Relaxed structures: FeNiB2

In FeNiB2, every Ni atom was replaced by Co, Pd or Pt. Each began in the structure of FeNiB2, and the atoms and the lattice relaxed within its symmetry.

FePtB2 (Imma), held on the lattice of FeNiB2, spin-polarized, relaxed in PBEsol (VASP):
{"group": "Imma", "cell": {"a": 2.906, "b": 2.942, "c": 14.512}, "sites": [["B", "4e", 0, 0.25, 0.2091], ["B", "4e", 0, 0.25, 0.5292], ["Fe", "4e", 0, 0.25, 0.0657], ["Pt", "4e", 0, 0.25, 0.67]]}
